Orthorhombic GaVS4 from first principles

GaVS4 was modelled from GaVO4 (Cmmm; itself made from GeO2 by substitution) by replacing O by S.

Method
VASP relaxed the cell in PBEsol, with PBE PAW potentials (S, V_sv, Ga_d), a 520 eV cutoff, Gaussian smearing of 0.1 eV. A copy was also relaxed with the machine-learned potential PET-MAD-S 1.6.

Computing times, on virtual CPUs of a shared server
Method | k-points | One run
PBEsol (VASP) | 7×7×11 | 2.3 min on 2 CPUs
r2SCAN (VASP) | 7×7×11 | 6.1 min on 2 CPUs
PET-MAD-S 1.6 | n/a | under 1 s on 1 CPU
One run is the wall time to compute the 6-atom cell from scratch, at fixed geometry with those k-points, plus any analysis of its bands, orbitals and charges, which differs between methods.

A machine-learned potential finds that this structure, once disturbed, distorts and gains at least 107 meV per atom. The density of states is a broadened average over interpolated bands, and can be 20% or more from the value at the Fermi level itself. The orbitals' densities at the program's own Fermi level add up to more than the PBEsol density of states. Two such values in three are over 10% too low, and some by half. The formation energy's elemental references include the S8 molecule.

Structure
data_GaVS4
_symmetry_space_group_name_H-M 'Cmmm'
_symmetry_Int_Tables_number 65
_cell_length_a 7.838
_cell_length_b 8.287
_cell_length_c 3.381
_cell_angle_alpha 90
_cell_angle_beta 90
_cell_angle_gamma 90
loop_
_atom_site_label
_atom_site_fract_x
_atom_site_fract_y
_atom_site_fract_z
S1 0 0.3096 0
S2 0.2033 0 0.5
V1 0 0.5 0.5
Ga1 0 0 0

Properties
Property | PBEsol | PET-MAD-S 1.6
Formation energy (eV/atom) | −0.519 | n/a
Volume per atom (Å³) | 18.30 | 18.86
Density of states at E_F (states/eV per atom) | 0.39 | n/a

It has no band gap in PBEsol, and the states at the Fermi level are mainly V d and S p.

Stability
At 0 K, PET-MAD-S 1.6 finds it unstable, with imaginary vibration at the zone centre (down to 127i cm⁻¹).